Relaxed structures: LiAlS2

In LiAlS2, every S atom was replaced by Se or Te. Each began in the structure of LiAlS2, and the atoms and the lattice relaxed within its symmetry.

LiAlS2 (P-3m1), relaxed in LDA (ABINIT):
{"group": "P-3m1", "cell": {"a": 3.433, "c": 5.912}, "sites": [["Al", "1b", 0, 0, 0.5], ["Li", "1a", 0, 0, 0], ["S", "2d", "1/3", "2/3", 0.2723]]}

LiAlS2 (P-3m1), relaxed in r2SCAN+D3(BJ) (GPAW):
{"group": "P-3m1", "cell": {"a": 3.468, "c": 6.006}, "sites": [["Al", "1b", 0, 0, 0.5], ["Li", "1a", 0, 0, 0], ["S", "2d", "1/3", "2/3", 0.2753]]}

LiAlSe2 (P-3m1), relaxed in LDA (ABINIT):
{"group": "P-3m1", "cell": {"a": 3.634, "c": 6.197}, "sites": [["Al", "1b", 0, 0, 0.5], ["Li", "1a", 0, 0, 0], ["Se", "2d", "1/3", "2/3", 0.2694]]}

LiAlSe2 (P-3m1), relaxed in r2SCAN+D3(BJ) (GPAW):
{"group": "P-3m1", "cell": {"a": 3.671, "c": 6.296}, "sites": [["Al", "1b", 0, 0, 0.5], ["Li", "1a", 0, 0, 0], ["Se", "2d", "1/3", "2/3", 0.2724]]}

LiAlTe2 (P-3m1), relaxed in LDA (ABINIT):
{"group": "P-3m1", "cell": {"a": 3.975, "c": 6.66}, "sites": [["Al", "1b", 0, 0, 0.5], ["Li", "1a", 0, 0, 0], ["Te", "2d", "1/3", "2/3", 0.2654]]}

LiAlTe2 (P-3m1), relaxed in r2SCAN+D3(BJ) (GPAW):
{"group": "P-3m1", "cell": {"a": 4.018, "c": 6.79}, "sites": [["Al", "1b", 0, 0, 0.5], ["Li", "1a", 0, 0, 0], ["Te", "2d", "1/3", "2/3", 0.2694]]}

LiAlSe2 (P-3m1), held on the lattice of LiAlS2, relaxed in LDA (ABINIT):
{"group": "P-3m1", "cell": {"a": 3.433, "c": 5.912}, "sites": [["Al", "1b", 0, 0, 0.5], ["Li", "1a", 0, 0, 0], ["Se", "2d", "1/3", "2/3", 0.2563]]}

LiAlSe2 (P-3m1), held on the lattice of LiAlS2, relaxed in r2SCAN+D3(BJ) (GPAW):
{"group": "P-3m1", "cell": {"a": 3.468, "c": 6.006}, "sites": [["Al", "1b", 0, 0, 0.5], ["Li", "1a", 0, 0, 0], ["Se", "2d", "1/3", "2/3", 0.26]]}
